In2H2FBr3 (P3m1)

This crystal was modelled from Sc2H2ClBr3 (P3m1) by replacing Cl by F, then replacing Sc by In.

How was it computed?
The geometry is from HSE06+D3 (VASP, 520 eV cutoff) under symmetry constraints. Values from r2SCAN+D3(BJ) (VASP) follow a separate relaxation.

Computing times, on virtual CPUs of a shared Intel Xeon server
Method | k-points | One run
HSE06+D3 (VASP) | 6×6×2 | 13 min on 16 CPUs
r2SCAN+D3(BJ) (VASP) | 8×8×2 | 7 min on 1 CPU
MVS (VASP) | 8×8×2 | 12 min on 1 CPU
One run is the wall time to compute the 8-atom cell from scratch, at fixed geometry with those k-points, plus any analysis of its bands, orbitals and charges, which differs between methods. Semilocal runs correct the energies, forces and stresses of HSE06+D3 (VASP) for a coarse k-mesh, and a single run's time leaves them out.

A machine-learned potential finds that this structure, once disturbed, distorts and gains at least 243 meV per atom. The formation energy's elemental references include the Br2 molecule. HSE06+D3 (VASP): In tests on layered crystals, this functional mostly had a layer's own lattice within 1%, but put the layers 2 to 3% too far apart. The HSE06+D3 k-mesh is coarse, which can put its gap about 0.05 eV off.

Where are the atoms?
data_In2H2FBr3
_symmetry_space_group_name_H-M 'P3m1'
_symmetry_Int_Tables_number 156
_cell_length_a 3.588
_cell_length_b 3.588
_cell_length_c 13.502
_cell_angle_alpha 90
_cell_angle_beta 90
_cell_angle_gamma 120
loop_
_atom_site_label
_atom_site_fract_x
_atom_site_fract_y
_atom_site_fract_z
H1 0.3333 0.6667 0.4613
H2 0.6667 0.3333 0.0179
F1 0.6667 0.3333 0.3815
In1 0 0 0.0177
In2 0 0 0.4676
Br1 0.3333 0.6667 0.1651
Br2 0.3333 0.6667 0.8705
Br3 0.6667 0.3333 0.6145

What does the calculation predict?
Property | Method and value
Band gap (eV) | HSE06+D3 gives 1.69, r2SCAN+D3(BJ) gives 1.12
Formation energy (eV/atom) | r2SCAN+D3(BJ) gives −0.693
Volume per atom (Å³) | HSE06+D3 gives 18.82, r2SCAN+D3(BJ) gives 18.34
Harmonic-mean hole mass (m_e) | r2SCAN+D3(BJ) gives 2.10

In HSE06+D3 the gap is indirect; the conduction edge is mainly In s and Br p. Local-orbital LDA in the program SIESTA disagrees on the band gap, giving 0.59 eV. Rev-vdW-DF2 in the program VASP disagrees on the band gap, giving 0.61 eV. The hybrid MN12-SX in the program VASP has no result, as it failed a test of convergence.

What is known of its stability?
At 0 K, the machine-learned potential PET-MAD-S 1.6+D3(BJ) finds it unstable against strain.